Relaxed structures: Y4CoCu3

In Y4CoCu3, one Co atom in 4 was replaced by Mn or Ni. All runs used one cell of 32 atoms, in which the atoms and the lattice relaxed.

Y4CoCu3 (Pmm2), relaxed in HSE06:
{"group": "Pmm2", "cell": {"a": 3.698, "b": 4.529, "c": 10.148}, "sites": [["Co", "1a", 0, 0, 0.7316], ["Cu", "1b", 0, 0.5, 0.579], ["Cu", "1c", 0.5, 0, 0.2189], ["Cu", "1d", 0.5, 0.5, 0.0797], ["Y", "1a", 0, 0, 0.9965], ["Y", "1b", 0, 0.5, 0.2913], ["Y", "1c", 0.5, 0, 0.5251], ["Y", "1d", 0.5, 0.5, 0.7872]]}

Y4CoCu3 (Pmm2), relaxed in HSEsol:
{"group": "Pmm2", "cell": {"a": 3.664, "b": 4.473, "c": 10.001}, "sites": [["Co", "1a", 0, 0, 0.731], ["Cu", "1b", 0, 0.5, 0.5799], ["Cu", "1c", 0.5, 0, 0.2182], ["Cu", "1d", 0.5, 0.5, 0.0801], ["Y", "1a", 0, 0, 0.9964], ["Y", "1b", 0, 0.5, 0.2912], ["Y", "1c", 0.5, 0, 0.5248], ["Y", "1d", 0.5, 0.5, 0.7876]]}

Mn substituting for Co in Y4CoCu3 (Pmm2), 1 in 4, spin-polarized, relaxed in r2SCAN:
{"group": "Fmm2", "cell": {"a": 8.846, "b": 15.05, "c": 20.664}, "sites": [["Co", "4a", 0, 0, 0.6391], ["Co", "8c", 0, 0.2488, 0.1374], ["Cu", "8b", 0.25, 0.25, 0.2106], ["Cu", "8c", 0, 0.1252, 0.889], ["Cu", "8c", 0, 0.1257, 0.3913], ["Cu", "8d", 0.2477, 0, 0.2087], ["Cu", "16e", 0.249, 0.1241, 0.458], ["Mn", "4a", 0, 0, 0.1424], ["Y", "4a", 0, 0, 0.4972], ["Y", "4a", 0, 0, 0.9919], ["Y", "8b", 0.25, 0.25, 0.3561], ["Y", "8c", 0, 0.1252, 0.7417], ["Y", "8c", 0, 0.1312, 0.2458], ["Y", "8c", 0, 0.2475, 0.9974], ["Y", "8d", 0.2475, 0, 0.3529], ["Y", "16e", 0.2429, 0.129, 0.6042]]}

Mn substituting for Co in Y4CoCu3 (Pmm2), 1 in 4, spin-polarized, relaxed in PBEsol:
{"group": "Fmm2", "cell": {"a": 8.645, "b": 14.9, "c": 20.292}, "sites": [["Co", "4a", 0, 0, 0.6395], ["Co", "8c", 0, 0.2473, 0.1383], ["Cu", "8b", 0.25, 0.25, 0.2093], ["Cu", "8c", 0, 0.125, 0.8895], ["Cu", "8c", 0, 0.1257, 0.3912], ["Cu", "8d", 0.2476, 0, 0.2079], ["Cu", "16e", 0.2488, 0.1247, 0.4587], ["Mn", "4a", 0, 0, 0.1398], ["Y", "4a", 0, 0, 0.4993], ["Y", "4a", 0, 0, 0.9956], ["Y", "8b", 0.25, 0.25, 0.3547], ["Y", "8c", 0, 0.1254, 0.7402], ["Y", "8c", 0, 0.1295, 0.2435], ["Y", "8c", 0, 0.2473, 0.9997], ["Y", "8d", 0.2489, 0, 0.3527], ["Y", "16e", 0.2422, 0.1277, 0.6045]]}

Ni substituting for Co in Y4CoCu3 (Pmm2), 1 in 4, relaxed in r2SCAN:
{"group": "Fmm2", "cell": {"a": 8.777, "b": 15.021, "c": 20.398}, "sites": [["Co", "4a", 0, 0, 0.6383], ["Co", "8c", 0, 0.2498, 0.6376], ["Cu", "8b", 0.25, 0.25, 0.2091], ["Cu", "8c", 0, 0.1244, 0.8904], ["Cu", "8c", 0, 0.1253, 0.3907], ["Cu", "8d", 0.25, 0, 0.7084], ["Cu", "16e", 0.2499, 0.1243, 0.4591], ["Ni", "4a", 0, 0, 0.1395], ["Y", "4a", 0, 0, 0.4994], ["Y", "4a", 0, 0, 0.9983], ["Y", "8b", 0.25, 0.25, 0.3544], ["Y", "8c", 0, 0.1252, 0.7399], ["Y", "8c", 0, 0.1263, 0.2399], ["Y", "8c", 0, 0.2493, 0.9994], ["Y", "8d", 0.2488, 0, 0.3538], ["Y", "16e", 0.2471, 0.1261, 0.6056]]}

Ni substituting for Co in Y4CoCu3 (Pmm2), 1 in 4, relaxed in PBEsol:
{"group": "Fmm2", "cell": {"a": 8.653, "b": 14.802, "c": 20.249}, "sites": [["Co", "4a", 0, 0, 0.6384], ["Co", "8c", 0, 0.2493, 0.1378], ["Cu", "8b", 0.25, 0.25, 0.2092], ["Cu", "8c", 0, 0.1244, 0.8902], ["Cu", "8c", 0, 0.1254, 0.3905], ["Cu", "8d", 0.2499, 0, 0.2085], ["Cu", "16e", 0.2497, 0.1244, 0.4594], ["Ni", "4a", 0, 0, 0.1389], ["Y", "4a", 0, 0, 0.4997], ["Y", "4a", 0, 0, 0.9986], ["Y", "8b", 0.25, 0.25, 0.3538], ["Y", "8c", 0, 0.1253, 0.7402], ["Y", "8c", 0, 0.1261, 0.2403], ["Y", "8c", 0, 0.2491, 0.9997], ["Y", "8d", 0.2489, 0, 0.3532], ["Y", "16e", 0.2467, 0.126, 0.6053]]}

Ni substituting for Co in Y4CoCu3 (Pmm2), 1 in 4, relaxed in HSE06:
{"group": "Fmm2", "cell": {"a": 9.103, "b": 14.743, "c": 20.315}, "sites": [["Co", "4a", 0, 0, 0.6332], ["Co", "8c", 0, 0.242, 0.6328], ["Cu", "8b", 0.25, 0.25, 0.2112], ["Cu", "8c", 0, 0.1243, 0.8897], ["Cu", "8c", 0, 0.1256, 0.3905], ["Cu", "8d", 0.2483, 0, 0.2103], ["Cu", "16e", 0.2497, 0.1236, 0.9604], ["Ni", "4a", 0, 0, 0.1392], ["Y", "4a", 0, 0, 0.5022], ["Y", "4a", 0, 0, 0.9989], ["Y", "8b", 0.25, 0.25, 0.355], ["Y", "8c", 0, 0.1242, 0.7381], ["Y", "8c", 0, 0.1279, 0.2378], ["Y", "8c", 0, 0.2497, 0.0014], ["Y", "8d", 0.2471, 0, 0.354], ["Y", "16e", 0.2484, 0.1263, 0.6062]]}

Ni substituting for Co in Y4CoCu3 (Pmm2), 1 in 4, relaxed in HSEsol:
{"group": "Fmm2", "cell": {"a": 8.984, "b": 14.613, "c": 20.034}, "sites": [["Co", "4a", 0, 0, 0.6336], ["Co", "8c", 0, 0.2439, 0.6333], ["Cu", "8b", 0.25, 0.25, 0.2107], ["Cu", "8c", 0, 0.1243, 0.8901], ["Cu", "8c", 0, 0.1256, 0.3909], ["Cu", "8d", 0.2485, 0, 0.2098], ["Cu", "16e", 0.2497, 0.1237, 0.9601], ["Ni", "4a", 0, 0, 0.1392], ["Y", "4a", 0, 0, 0.5021], ["Y", "4a", 0, 0, 0.999], ["Y", "8b", 0.25, 0.25, 0.355], ["Y", "8c", 0, 0.1243, 0.7382], ["Y", "8c", 0, 0.1279, 0.2381], ["Y", "8c", 0, 0.2496, 0.0014], ["Y", "8d", 0.2473, 0, 0.3538], ["Y", "16e", 0.2482, 0.1263, 0.6061]]}
